Relaxed structures: CuO

In CuO, one O atom in 16 was replaced by Si, Ge or Br. All runs used one cell of 32 atoms, in which the atoms and the lattice relaxed.

Si substituting for O in CuO (P42/mmc), 1 in 16, relaxed in r2SCAN:
{"group": "I-42m", "cell": {"a": 8.342, "c": 10.258}, "sites": [["Cu", "8i", 0.1199, 0.1199, 0.13], ["Cu", "8i", 0.1423, 0.1423, 0.6383], ["Cu", "16j", 0.1205, 0.3724, 0.3793], ["O", "2a", 0, 0, 0], ["O", "4c", 0, 0.5, 0], ["O", "4d", 0, 0.5, 0.25], ["O", "4e", 0, 0, 0.2635], ["O", "8i", 0.234, 0.234, 0.2639], ["O", "8i", 0.242, 0.242, 0.0068], ["Si", "2b", 0, 0, 0.5]]}

Si substituting for O in CuO (P42/mmc), 1 in 16, relaxed in PBEsol:
{"group": "I-42m", "cell": {"a": 8.335, "c": 10.197}, "sites": [["Cu", "8i", 0.12, 0.12, 0.1295], ["Cu", "8i", 0.1423, 0.1423, 0.6396], ["Cu", "16j", 0.1194, 0.3713, 0.3794], ["O", "2a", 0, 0, 0], ["O", "4c", 0, 0.5, 0], ["O", "4d", 0, 0.5, 0.25], ["O", "4e", 0, 0, 0.2629], ["O", "8i", 0.2331, 0.2331, 0.2641], ["O", "8i", 0.2429, 0.2429, 0.0066], ["Si", "2b", 0, 0, 0.5]]}

Si substituting for O in CuO (P42/mmc), 1 in 16, relaxed in r2SCAN+rVV10:
{"group": "I-42m", "cell": {"a": 8.293, "c": 10.266}, "sites": [["Cu", "8i", 0.1201, 0.1201, 0.1297], ["Cu", "8i", 0.1421, 0.1421, 0.639], ["Cu", "16j", 0.1204, 0.3723, 0.3793], ["O", "2a", 0, 0, 0], ["O", "4c", 0, 0.5, 0], ["O", "4d", 0, 0.5, 0.25], ["O", "4e", 0, 0, 0.2622], ["O", "8i", 0.2338, 0.2338, 0.264], ["O", "8i", 0.2425, 0.2425, 0.0069], ["Si", "2b", 0, 0, 0.5]]}

Ge substituting for O in CuO (P42/mmc), 1 in 16, relaxed in r2SCAN:
{"group": "I-42m", "cell": {"a": 8.341, "c": 10.309}, "sites": [["Cu", "8i", 0.1208, 0.1208, 0.1292], ["Cu", "8i", 0.1433, 0.1433, 0.6451], ["Cu", "16j", 0.1187, 0.3711, 0.3804], ["Ge", "2b", 0, 0, 0.5], ["O", "2a", 0, 0, 0], ["O", "4c", 0, 0.5, 0], ["O", "4d", 0, 0.5, 0.25], ["O", "4e", 0, 0, 0.2568], ["O", "8i", 0.2309, 0.2309, 0.2667], ["O", "8i", 0.2437, 0.2437, 0.0087]]}

Ge substituting for O in CuO (P42/mmc), 1 in 16, relaxed in PBEsol:
{"group": "I-42m", "cell": {"a": 8.332, "c": 10.251}, "sites": [["Cu", "8i", 0.121, 0.121, 0.1284], ["Cu", "8i", 0.1432, 0.1432, 0.6468], ["Cu", "16j", 0.1175, 0.3699, 0.3805], ["Ge", "2b", 0, 0, 0.5], ["O", "2a", 0, 0, 0], ["O", "4c", 0, 0.5, 0], ["O", "4d", 0, 0.5, 0.25], ["O", "4e", 0, 0, 0.2561], ["O", "8i", 0.23, 0.23, 0.2669], ["O", "8i", 0.2449, 0.2449, 0.0086]]}

Ge substituting for O in CuO (P42/mmc), 1 in 16, relaxed in r2SCAN+rVV10:
{"group": "I-42m", "cell": {"a": 8.293, "c": 10.313}, "sites": [["Cu", "8i", 0.1209, 0.1209, 0.1289], ["Cu", "8i", 0.1431, 0.1431, 0.6455], ["Cu", "16j", 0.1186, 0.371, 0.3804], ["Ge", "2b", 0, 0, 0.5], ["O", "2a", 0, 0, 0], ["O", "4c", 0, 0.5, 0], ["O", "4d", 0, 0.5, 0.25], ["O", "4e", 0, 0, 0.2562], ["O", "8i", 0.2308, 0.2308, 0.2666], ["O", "8i", 0.2441, 0.2441, 0.0087]]}

Ge substituting for O in CuO (P42/mmc), 1 in 16, relaxed in HISS:
{"group": "I-42m", "cell": {"a": 8.406, "c": 10.156}, "sites": [["Cu", "8i", 0.1177, 0.1177, 0.1324], ["Cu", "8i", 0.1483, 0.1483, 0.6431], ["Cu", "16j", 0.1208, 0.3727, 0.3806], ["Ge", "2b", 0, 0, 0.5], ["O", "2a", 0, 0, 0], ["O", "4c", 0, 0.5, 0], ["O", "4d", 0, 0.5, 0.25], ["O", "4e", 0, 0, 0.2701], ["O", "8i", 0.227, 0.227, 0.2684], ["O", "8i", 0.2369, 0.2369, 0.0064]]}

Ge substituting for O in CuO (P42/mmc), 1 in 16, relaxed in HSE06:
{"group": "I-42m", "cell": {"a": 8.446, "c": 10.213}, "sites": [["Cu", "8i", 0.1189, 0.1189, 0.1316], ["Cu", "8i", 0.147, 0.147, 0.6441], ["Cu", "16j", 0.1197, 0.3719, 0.3807], ["Ge", "2b", 0, 0, 0.5], ["O", "2a", 0, 0, 0], ["O", "4c", 0, 0.5, 0], ["O", "4d", 0, 0.5, 0.25], ["O", "4e", 0, 0, 0.2658], ["O", "8i", 0.2277, 0.2277, 0.2685], ["O", "8i", 0.2387, 0.2387, 0.0071]]}

Br substituting for O in CuO (P42/mmc), 1 in 16, relaxed in r2SCAN+rVV10:
{"group": "I-42m", "cell": {"a": 8.28, "c": 10.426}, "sites": [["Br", "2b", 0, 0, 0.5], ["Cu", "8i", 0.1225, 0.1225, 0.123], ["Cu", "8i", 0.1408, 0.1408, 0.6537], ["Cu", "16j", 0.1204, 0.3726, 0.3794], ["O", "2a", 0, 0, 0], ["O", "4c", 0, 0.5, 0], ["O", "4d", 0, 0.5, 0.25], ["O", "4e", 0, 0, 0.2382], ["O", "8i", 0.23, 0.23, 0.2631], ["O", "8i", 0.2453, 0.2453, 0.0056]]}

Br substituting for O in CuO (P42/mmc), 1 in 16, relaxed in HISS:
{"group": "I-42m", "cell": {"a": 8.385, "c": 10.332}, "sites": [["Br", "2b", 0, 0, 0.5], ["Cu", "8i", 0.121, 0.121, 0.1162], ["Cu", "8i", 0.138, 0.138, 0.6643], ["Cu", "16j", 0.1202, 0.374, 0.375], ["O", "2a", 0, 0, 0], ["O", "4c", 0, 0.5, 0], ["O", "4d", 0, 0.5, 0.25], ["O", "4e", 0, 0, 0.226], ["O", "8i", 0.2211, 0.2211, 0.2535], ["O", "8i", 0.2296, 0.2296, 0.9872]]}

Br substituting for O in CuO (P42/mmc), 1 in 16, relaxed in HSE06:
{"group": "I-42m", "cell": {"a": 8.415, "c": 10.374}, "sites": [["Br", "2b", 0, 0, 0.5], ["Cu", "8i", 0.1218, 0.1218, 0.1182], ["Cu", "8i", 0.1384, 0.1384, 0.6611], ["Cu", "16j", 0.1201, 0.3731, 0.3764], ["O", "2a", 0, 0, 0], ["O", "4c", 0, 0.5, 0], ["O", "4d", 0, 0.5, 0.25], ["O", "4e", 0, 0, 0.2295], ["O", "8i", 0.2233, 0.2233, 0.2571], ["O", "8i", 0.2354, 0.2354, 0.993]]}
